Computed properties of Ca2TaTiO6 (R3)

This crystal was built from Ca2TaPbO6 (R3) by replacing Pb by Ti.

We optimised the atoms and lattice with plane-wave PBEsol in our DFT code, keeping the symmetry. For comparison we relaxed it with the machine-learned potential MACE-MPA-0.

Computing times, on virtual CPUs of a shared AMD EPYC server
Method | k-points | One run
PBEsol (our DFT code) | 7×7×7 | 47 s on 1 CPU
MS-PBEl (VASP) | 7×7×7 | not given
r2SCAN (VASP) | 7×7×7 | not given
HSE06 (our DFT code) | 7×7×7 | 58 s on 6 CPUs
MACE-MPA-0 | n/a | under 1 s on 1 CPU
PBEsol+DMFT (w2dynamics) | 8×8×8 | not given
One run is the wall time to compute the 10-atom cell from scratch, at fixed geometry with those k-points, plus any analysis of its bands, orbitals and charges, which differs between methods. DMFT's k-points and times are for primitive cells, which can have fewer atoms, and one run covers its bands and all the iterations of its loop.

The density of states is a broadened average over interpolated bands, and can be 20% or more from the value at the Fermi level itself.

data_Ca2TaTiO6
_symmetry_space_group_name_H-M 'R3'
_symmetry_Int_Tables_number 146
_cell_length_a 5.503
_cell_length_b 5.503
_cell_length_c 13.372
_cell_angle_alpha 90
_cell_angle_beta 90
_cell_angle_gamma 120
loop_
_atom_site_label
_atom_site_fract_x
_atom_site_fract_y
_atom_site_fract_z
O1 0.3359 0.0931 0.2096
O2 0.0002 0.575 0.0435
Ca1 0 0 0.037
Ca2 0 0 0.539
Ta1 0 0 0.2921
Ti1 0 0 0.7921

Property | PBEsol | MACE-MPA-0
Formation energy (eV/atom) | −3.121 | −3.181
Volume per atom (Å³) | 11.69 | 12.22
Bulk modulus (GPa) | n/a | 158
Density of states at E_F (states/eV per atom) | 0.25 | n/a

It has no band gap in PBEsol, and the states at the Fermi level are mainly Ti d and Ta d. It has none in HSE06 either. Dynamical mean-field theory (PBEsol+DMFT in w2dynamics; U = 4.6 eV and J = 0.57 eV on Ti d; a static U of 8 eV on O p) describes the paramagnet at 600 K. Such results depend on U and J, and some true Mott insulators stay metals. The paramagnet is a Fermi liquid. It has a mass enhancement of 1.6 and no large unscreened d moment.

At 0 K, MACE-MPA-0 finds no imaginary vibration in a supercell of 80 atoms.